Relaxed structures: CuSe

Sheets with different numbers of (001) layers were taken from layered CuSe, stacked as in the bulk. Each sheet stands free in vacuum, and its atoms and in-plane lattice relaxed.

A sheet of CuSe (P4/nmm), 2 layers, relaxed in PBE+D3(BJ) (VASP):
8
Lattice="3.6746 0 0 0 3.6746 0 0 0 21.3643" pbc="T T F"
Se 1.837 0 6.427
Cu 0 0 8.007
Cu 1.837 1.837 8.007
Se 0 1.837 9.61
Se 1.837 0 11.754
Cu 0 0 13.357
Cu 1.837 1.837 13.357
Se 0 1.837 14.938
